Relaxed structures from a DFT study of interstitial Ru in Si2ON2 (Cmc21)

They can include metastable forms and reference structures, such as a clean host or a free molecule. Learned potentials proposed many of the starting structures, and made any amorphous part.

A periodic cell (N32O16RuSi32, charge +3, net moment 3 μB), relaxed in DD-RSH-CAM:
81
Lattice="8.8846 -5.5009 0 -8.8846 -5.5009 0 0 -5.5009 -9.712" pbc="T T T"
Si -7.275 -10.19 -9.691
Si 7.277 -10.19 -9.692
O -4.439 -12.681 -9.479
O 4.442 -12.682 -9.478
O 0.001 -9.93 -9.506
O 0.002 -15.374 -9.173
N -6.902 -11.697 -8.959
N -1.975 -11.681 -8.953
N 1.978 -11.682 -8.953
N 6.904 -11.696 -8.958
N -2.475 -14.419 -8.942
N 2.479 -14.419 -8.942
N -2.446 -8.934 -8.946
N 2.449 -8.933 -8.946
Si -1.575 -11.854 -7.303
Si 1.576 -11.854 -7.304
Si -2.806 -9.116 -7.291
Si 2.809 -9.116 -7.29
Si -5.903 -9.026 -7.32
Si 5.906 -9.026 -7.321
Si -1.614 -6.385 -7.321
Si 1.616 -6.385 -7.322
O 0.001 -12.354 -7.125
O 0.001 -6.395 -7.078
Ru 0.001 -14.967 -7.048
O -4.386 -9.39 -7.045
O 4.388 -9.39 -7.047
N -6.946 -10.275 -6.589
N 6.948 -10.275 -6.589
N -2.479 -13.099 -6.513
N 2.48 -13.099 -6.513
N -1.902 -10.36 -6.523
N 1.904 -10.361 -6.523
N -2.429 -7.609 -6.511
N 2.43 -7.609 -6.511
O 0.002 -4.297 -5.062
Si -1.559 -10.212 -4.839
Si 1.562 -10.211 -4.839
Si -2.84 -7.468 -4.844
Si 2.842 -7.469 -4.845
Si -5.986 -7.42 -4.841
Si 5.989 -7.42 -4.841
Si -1.668 -4.679 -4.841
Si 1.672 -4.679 -4.84
O -4.409 -7.171 -4.671
O 4.412 -7.172 -4.67
O 0.001 -9.954 -4.602
N -1.995 -11.691 -4.075
N 1.997 -11.691 -4.075
N -6.398 -8.929 -4.083
N -2.44 -8.944 -4.087
N 2.443 -8.944 -4.086
N 6.401 -8.929 -4.083
N -1.938 -6.174 -4.115
N 1.942 -6.174 -4.115
Si -2.837 -9.084 -2.422
Si 2.84 -9.085 -2.421
Si -7.317 -6.347 -2.417
Si -1.573 -6.322 -2.419
Si 1.575 -6.321 -2.42
Si 7.319 -6.348 -2.417
Si -2.904 -3.585 -2.407
Si 2.906 -3.585 -2.406
O 0.001 -12.147 -2.215
O -4.408 -9.372 -2.216
O 4.411 -9.373 -2.217
O 0.001 -6.574 -2.24
N -6.393 -7.587 -1.668
N -2.461 -7.579 -1.672
N 2.463 -7.579 -1.672
N 6.395 -7.587 -1.668
N -1.986 -4.832 -1.67
N 1.989 -4.832 -1.67
N -1.902 -10.323 -1.643
N 1.904 -10.323 -1.643
Si -2.872 -7.413 -0.021
Si 2.875 -7.414 -0.021
Si -1.566 -4.687 -0.012
Si 1.569 -4.687 -0.011
Si -2.881 -1.959 -0.013
Si 2.884 -1.96 -0.014

A periodic cell (N32O16RuSi32, charge -4), relaxed in HSE06:
81
Lattice="8.8846 -5.5009 0 -8.8846 -5.5009 0 0 -5.5009 -9.712" pbc="T T T"
O -4.458 -12.618 -9.517
O 4.461 -12.622 -9.515
O 0.002 -9.939 -9.527
N -2.502 -14.429 -8.97
N 2.499 -14.429 -8.964
N -6.974 -11.675 -9.023
N -1.983 -11.681 -8.953
N 1.988 -11.68 -8.951
N 6.976 -11.675 -9.028
N -2.462 -8.916 -8.97
N 2.466 -8.915 -8.969
O -0.005 -7.557 -7.578
Si -1.24 -6.384 -7.363
Si 1.229 -6.388 -7.363
Si -1.588 -11.836 -7.289
Si 1.592 -11.834 -7.287
Si -5.995 -9.12 -7.271
Si 5.997 -9.123 -7.276
Si -2.802 -9.01 -7.284
Si 2.804 -9.008 -7.282
O 0.002 -12.121 -7.103
O -4.382 -9.308 -7.097
O 4.383 -9.303 -7.091
N -2.51 -13.067 -6.551
Ru 0.001 -4.625 -6.621
N 2.518 -13.062 -6.548
N -6.752 -10.39 -6.505
N 6.755 -10.4 -6.523
N -1.945 -10.321 -6.54
N 1.947 -10.319 -6.539
N -2.398 -7.54 -6.54
N 2.394 -7.538 -6.539
Si -1.585 -10.156 -4.872
Si 1.586 -10.155 -4.87
Si -6.014 -7.455 -4.87
Si 6.02 -7.459 -4.873
Si -2.82 -7.343 -4.906
Si 2.824 -7.345 -4.906
Si -1.236 -4.602 -4.754
Si 1.255 -4.607 -4.762
O -4.43 -7.125 -4.655
O 4.435 -7.129 -4.662
O 0.001 -9.881 -4.62
N -1.981 -11.663 -4.122
N 1.983 -11.662 -4.119
N -6.444 -8.913 -4.092
N -2.477 -8.895 -4.125
N 2.479 -8.896 -4.123
N 6.449 -8.916 -4.093
N -1.926 -6.157 -4.082
N 1.935 -6.159 -4.08
O 0.009 -4.569 -3.515
Si -2.871 -9.041 -2.46
Si 2.872 -9.042 -2.458
Si 7.293 -6.307 -2.451
Si -2.842 -3.574 -2.46
Si 2.843 -3.572 -2.458
Si -7.293 -6.306 -2.448
Si -1.52 -6.294 -2.445
Si 1.524 -6.294 -2.444
O 0 -12.071 -2.24
O -4.45 -9.339 -2.232
O 4.451 -9.344 -2.233
O 0.002 -6.747 -2.036
N -2.015 -10.319 -1.699
N 2.015 -10.319 -1.696
N -6.416 -7.572 -1.686
N -2.485 -7.552 -1.685
N 2.487 -7.553 -1.683
N 6.414 -7.573 -1.689
N -2.017 -4.839 -1.638
N 2.023 -4.84 -1.636
O -0.001 -9.699 -0.085
Si -2.878 -7.433 -0.02
Si 2.879 -7.435 -0.017
Si -7.327 -4.664 -0.012
Si -1.587 -4.681 -0.003
Si 1.592 -4.681 -0.002
Si 7.326 -4.664 -0.016
Si -2.83 -1.903 -0.013
Si 2.832 -1.902 -0.012

A periodic cell (N32O16RuSi32, charge +1, net moment 1 μB), relaxed in HSE06:
81
Lattice="8.8846 -5.5009 0 -8.8846 -5.5009 0 0 -5.5009 -9.712" pbc="T T T"
O -0.029 -15.346 -9.494
O -4.429 -12.588 -9.473
O 4.454 -12.621 -9.478
O -0.012 -9.865 -9.472
N -2.554 -14.511 -9.001
N 2.457 -14.392 -8.975
N -1.913 -11.75 -8.976
N 6.949 -11.746 -8.972
N -6.933 -11.636 -8.969
N 1.987 -11.638 -8.973
N -2.53 -8.999 -8.968
N 2.48 -8.886 -8.973
Si -1.533 -11.845 -7.321
Si 1.66 -11.765 -7.303
Si -2.928 -9.153 -7.302
Si 5.996 -9.157 -7.332
Si -6.049 -9.043 -7.309
Si 2.862 -9.014 -7.307
Si -1.578 -6.442 -7.31
Si 1.527 -6.305 -7.313
O -0.011 -6.744 -7.055
O 0.074 -12.153 -7.021
O -4.507 -9.493 -7.047
O 4.433 -9.362 -7.027
Ru -0.44 -14.296 -6.75
N 2.56 -13.017 -6.551
N -7.156 -10.203 -6.575
N 2.514 -7.493 -6.555
N -2.316 -13.2 -6.525
N -1.978 -10.388 -6.539
N 1.954 -10.259 -6.544
N -2.537 -7.643 -6.542
N -1.923 -4.905 -6.535
Si -1.568 -10.225 -4.864
Si 1.575 -10.139 -4.868
Si -2.879 -7.488 -4.858
Si -6 -7.394 -4.863
Si 2.905 -7.396 -4.884
Si 6.063 -7.49 -4.848
Si -1.587 -4.744 -4.819
Si 1.554 -4.649 -4.829
O -0.006 -9.852 -4.652
O 4.498 -7.109 -4.734
O -4.431 -7.116 -4.593
O -0.019 -4.418 -4.461
N -1.901 -11.749 -4.114
N 1.963 -11.648 -4.12
N -2.516 -9.003 -4.118
N 6.352 -9.009 -4.102
N -6.408 -8.897 -4.118
N 2.498 -8.892 -4.12
N -1.943 -6.26 -4.107
N 2.012 -6.146 -4.116
Si -2.88 -9.136 -2.442
Si 2.865 -9.057 -2.444
Si -1.557 -6.39 -2.435
Si 7.33 -6.39 -2.434
Si -7.307 -6.307 -2.448
Si 1.587 -6.305 -2.447
Si -2.888 -3.639 -2.424
Si 2.867 -3.553 -2.44
O 0.02 -12.175 -2.188
O -4.457 -9.415 -2.203
O 4.423 -9.421 -2.179
O 0.024 -6.669 -2.219
N -1.972 -10.39 -1.693
N 1.92 -10.289 -1.7
N -2.47 -7.637 -1.682
N 6.411 -7.638 -1.681
N -6.366 -7.535 -1.692
N 2.518 -7.54 -1.696
N -1.969 -4.888 -1.678
N 1.93 -4.787 -1.692
Si -2.876 -7.472 -0.024
Si 2.88 -7.398 -0.027
Si -1.574 -4.718 -0.016
Si 7.295 -4.735 -0.032
Si -7.332 -4.641 -0.032
Si 1.568 -4.639 -0.02
Si -2.872 -1.98 -0.017
Si 2.877 -1.882 -0.018

A periodic cell (N32O16RuSi32, charge -4), relaxed in DD-RSH-CAM:
81
Lattice="8.8846 -5.5009 0 -8.8846 -5.5009 0 0 -5.5009 -9.712" pbc="T T T"
O -4.457 -12.683 -9.552
O 4.46 -12.69 -9.545
O 0.003 -9.992 -9.547
N -2.467 -14.42 -8.959
N -6.941 -11.677 -9.005
N 6.944 -11.672 -9.015
N -2.437 -8.914 -8.961
N 2.443 -8.915 -8.957
N 2.459 -14.42 -8.947
N -2.01 -11.673 -8.945
N 2.015 -11.673 -8.939
O -0.009 -7.523 -7.599
Si -1.242 -6.377 -7.364
Si 1.227 -6.385 -7.365
Si -1.592 -11.822 -7.288
Si 1.595 -11.821 -7.283
Si -6.005 -9.109 -7.264
Si 6.007 -9.113 -7.275
Si -2.81 -9.002 -7.283
Si 2.812 -9.002 -7.278
O 0.001 -12.053 -7.133
O -4.392 -9.253 -7.134
O 4.395 -9.255 -7.124
Ru 0.005 -4.631 -6.609
N -2.483 -13.068 -6.542
N 2.489 -13.061 -6.534
N -6.744 -10.377 -6.485
N 6.756 -10.389 -6.516
N -1.981 -10.323 -6.529
N 1.982 -10.321 -6.525
N -2.384 -7.544 -6.529
N 2.377 -7.545 -6.526
Si -1.589 -10.164 -4.87
Si 1.589 -10.163 -4.866
Si -6.017 -7.459 -4.864
Si 6.021 -7.465 -4.872
Si -2.82 -7.354 -4.902
Si 2.822 -7.357 -4.9
Si -1.236 -4.611 -4.756
Si 1.26 -4.617 -4.758
O 0 -9.939 -4.66
O -4.429 -7.181 -4.681
O 4.434 -7.189 -4.691
N -2.009 -11.658 -4.112
N 2.01 -11.655 -4.104
N -6.47 -8.903 -4.078
N -2.451 -8.893 -4.112
N 2.45 -8.893 -4.106
N 6.475 -8.909 -4.084
N -1.948 -6.155 -4.076
N 1.96 -6.158 -4.068
O 0.01 -4.598 -3.545
Si -2.875 -9.033 -2.457
Si 2.875 -9.038 -2.45
Si -2.833 -3.565 -2.458
Si 2.834 -3.562 -2.454
Si -7.291 -6.293 -2.442
Si -1.52 -6.29 -2.445
Si 1.53 -6.293 -2.439
Si 7.289 -6.295 -2.449
O -0.001 -11.998 -2.271
O -4.458 -9.274 -2.263
O 4.459 -9.285 -2.265
O 0.004 -6.71 -2.061
N -2.055 -10.325 -1.687
N 2.054 -10.326 -1.675
N -6.455 -7.578 -1.672
N -2.461 -7.557 -1.676
N 2.467 -7.561 -1.668
N 6.448 -7.577 -1.679
N -2.026 -4.84 -1.635
N 2.036 -4.843 -1.63
O -0.003 -9.78 -0.132
Si -2.873 -7.44 -0.019
Si 2.876 -7.443 -0.01
Si -7.325 -4.678 0.001
Si -1.586 -4.686 -0.002
Si 1.592 -4.687 0.001
Si 7.319 -4.675 -0.016
Si -2.827 -1.914 -0.013
Si 2.831 -1.915 -0.009

A periodic cell (N32O16RuSi32, charge +1, net moment 1 μB), relaxed in DD-RSH-CAM:
81
Lattice="8.8846 -5.5009 0 -8.8846 -5.5009 0 0 -5.5009 -9.712" pbc="T T T"
O -0.02 -15.422 -9.523
O -4.435 -12.661 -9.509
O 4.451 -12.691 -9.514
O -0.006 -9.934 -9.506
N -2.507 -14.485 -8.979
N 2.433 -14.397 -8.963
N -1.953 -11.728 -8.96
N 6.909 -11.725 -8.958
N -6.902 -11.646 -8.955
N 2.012 -11.644 -8.959
N 2.452 -8.896 -8.959
N -2.488 -8.977 -8.948
Si -1.545 -11.827 -7.315
Si 1.653 -11.775 -7.3
Si -2.909 -9.128 -7.292
Si 5.997 -9.136 -7.324
Si -6.044 -9.047 -7.308
Si 2.857 -9.022 -7.301
Si -1.577 -6.411 -7.307
Si 1.542 -6.305 -7.308
O 0.062 -12.112 -7.067
O -4.49 -9.416 -7.078
O 4.435 -9.314 -7.064
O -0.009 -6.67 -7.095
Ru -0.444 -14.273 -6.757
N -7.104 -10.225 -6.561
N -2.313 -13.184 -6.518
N 2.514 -13.042 -6.535
N -1.994 -10.38 -6.527
N 6.952 -10.384 -6.521
N 1.985 -10.284 -6.532
N -2.498 -7.629 -6.531
N 2.48 -7.519 -6.539
Si -1.572 -10.222 -4.859
Si 1.581 -10.161 -4.865
Si -2.875 -7.491 -4.858
Si -6.009 -7.415 -4.858
Si 2.892 -7.416 -4.877
Si 6.056 -7.485 -4.849
O 4.485 -7.18 -4.753
Si -1.596 -4.747 -4.81
Si 1.56 -4.671 -4.831
O -0.002 -9.926 -4.682
O -4.436 -7.191 -4.636
O -0.019 -4.476 -4.527
N -1.944 -11.73 -4.103
N 1.99 -11.655 -4.105
N -2.476 -8.982 -4.099
N 6.395 -8.984 -4.088
N -6.442 -8.904 -4.104
N 2.466 -8.9 -4.107
N -1.987 -6.242 -4.09
N 2.031 -6.152 -4.102
Si -2.873 -9.118 -2.436
Si 2.863 -9.057 -2.442
Si -1.567 -6.37 -2.429
Si 7.322 -6.367 -2.433
Si -7.302 -6.307 -2.442
Si 1.588 -6.309 -2.442
Si -2.878 -3.618 -2.419
Si 2.863 -3.554 -2.438
O 0.016 -6.6 -2.254
O 0.014 -12.101 -2.227
O -4.453 -9.346 -2.238
O 4.43 -9.348 -2.22
N -1.999 -10.384 -1.674
N 1.962 -10.306 -1.683
N -6.407 -7.556 -1.676
N -2.442 -7.633 -1.667
N 2.477 -7.56 -1.678
N 6.442 -7.63 -1.669
N -1.993 -4.881 -1.664
N 1.966 -4.807 -1.679
Si -2.871 -7.469 -0.02
Si 2.874 -7.416 -0.021
Si -7.321 -4.663 -0.025
Si -1.577 -4.714 -0.011
Si 1.575 -4.66 -0.017
Si 7.295 -4.731 -0.022
Si -2.867 -1.979 -0.014
Si 2.87 -1.906 -0.015
